Relaxed structures: NbSn3S8

Hydrostatic pressure was applied to NbSn3S8. The atoms and the lattice relaxed at each pressure.

NbSn3S8 (P-3m1), relaxed in LDA (VASP):
{"group": "P-3m1", "cell": {"a": 7.269, "c": 5.586}, "sites": [["Nb", "1a", 0, 0, 0], ["S", "2d", "1/3", "2/3", 0.7364], ["S", "6i", 0.1598, 0.3195, 0.2579], ["Sn", "3e", 0, 0.5, 0]]}

NbSn3S8 (P-3m1), at 0.5 GPa, relaxed in r2SCAN+D3(BJ) (our DFT code):
{"group": "P-3m1", "cell": {"a": 7.294, "c": 5.78}, "sites": [["Nb", "1a", 0, 0, 0], ["S", "2d", "1/3", "2/3", 0.7468], ["S", "6i", 0.1609, 0.3218, 0.2481], ["Sn", "3e", 0, 0.5, 0]]}

NbSn3S8 (P-3m1), at 0.5 GPa, relaxed in rVV10 (our DFT code):
{"group": "P-3m1", "cell": {"a": 7.448, "c": 5.707}, "sites": [["Nb", "1a", 0, 0, 0], ["S", "2d", "1/3", "2/3", 0.7372], ["S", "6i", 0.159, 0.318, 0.255], ["Sn", "3e", 0, 0.5, 0]]}

NbSn3S8 (P-3m1), at 0.5 GPa, relaxed in LDA (VASP):
{"group": "P-3m1", "cell": {"a": 7.258, "c": 5.514}, "sites": [["Nb", "1a", 0, 0, 0], ["S", "2d", "1/3", "2/3", 0.267], ["S", "6i", 0.1598, 0.3195, 0.7388], ["Sn", "3e", 0, 0.5, 0]]}

NbSn3S8 (P-3m1), at 0.5 GPa, relaxed in HSE06+D3(BJ) (our DFT code):
{"group": "P-3m1", "cell": {"a": 7.212, "c": 5.595}, "sites": [["Nb", "1a", 0, 0, 0], ["S", "2d", "1/3", "2/3", 0.7403], ["S", "6i", 0.1608, 0.3216, 0.2556], ["Sn", "3e", 0, 0.5, 0]]}

NbSn3S8 (P-3m1), at 1 GPa, relaxed in r2SCAN+D3(BJ) (our DFT code):
{"group": "P-3m1", "cell": {"a": 7.281, "c": 5.717}, "sites": [["Nb", "1a", 0, 0, 0], ["S", "2d", "1/3", "2/3", 0.7441], ["S", "6i", 0.1609, 0.3218, 0.2508], ["Sn", "3e", 0, 0.5, 0]]}

NbSn3S8 (P-3m1), at 1 GPa, relaxed in rVV10 (our DFT code):
{"group": "P-3m1", "cell": {"a": 7.434, "c": 5.651}, "sites": [["Nb", "1a", 0, 0, 0], ["S", "2d", "1/3", "2/3", 0.2653], ["S", "6i", 0.1591, 0.3182, 0.7426], ["Sn", "3e", 0, 0.5, 0]]}

NbSn3S8 (P-3m1), at 1 GPa, relaxed in LDA (VASP):
{"group": "P-3m1", "cell": {"a": 7.248, "c": 5.457}, "sites": [["Nb", "1a", 0, 0, 0], ["S", "2d", "1/3", "2/3", 0.7302], ["S", "6i", 0.1598, 0.3195, 0.2639], ["Sn", "3e", 0, 0.5, 0]]}

NbSn3S8 (P-3m1), at 1 GPa, relaxed in HSE06+D3(BJ) (our DFT code):
{"group": "P-3m1", "cell": {"a": 7.199, "c": 5.548}, "sites": [["Nb", "1a", 0, 0, 0], ["S", "2d", "1/3", "2/3", 0.2618], ["S", "6i", 0.1608, 0.3216, 0.7422], ["Sn", "3e", 0, 0.5, 0]]}

NbSn3S8 (P-3m1), at 2 GPa, relaxed in r2SCAN+D3(BJ) (our DFT code):
{"group": "P-3m1", "cell": {"a": 7.257, "c": 5.617}, "sites": [["Nb", "1a", 0, 0, 0], ["S", "2d", "1/3", "2/3", 0.7397], ["S", "6i", 0.161, 0.322, 0.2553], ["Sn", "3e", 0, 0.5, 0]]}

NbSn3S8 (P-3m1), at 2 GPa, relaxed in rVV10 (our DFT code):
{"group": "P-3m1", "cell": {"a": 7.408, "c": 5.56}, "sites": [["Nb", "1a", 0, 0, 0], ["S", "2d", "1/3", "2/3", 0.7305], ["S", "6i", 0.1592, 0.3184, 0.2614], ["Sn", "3e", 0, 0.5, 0]]}

NbSn3S8 (P-3m1), at 2 GPa, relaxed in LDA (VASP):
{"group": "P-3m1", "cell": {"a": 7.229, "c": 5.367}, "sites": [["Nb", "1a", 0, 0, 0], ["S", "2d", "1/3", "2/3", 0.7257], ["S", "6i", 0.1597, 0.3195, 0.2682], ["Sn", "3e", 0, 0.5, 0]]}

NbSn3S8 (P-3m1), at 2 GPa, relaxed in HSE06+D3(BJ) (our DFT code):
{"group": "P-3m1", "cell": {"a": 7.176, "c": 5.47}, "sites": [["Nb", "1a", 0, 0, 0], ["S", "2d", "1/3", "2/3", 0.7346], ["S", "6i", 0.1609, 0.3217, 0.2615], ["Sn", "3e", 0, 0.5, 0]]}
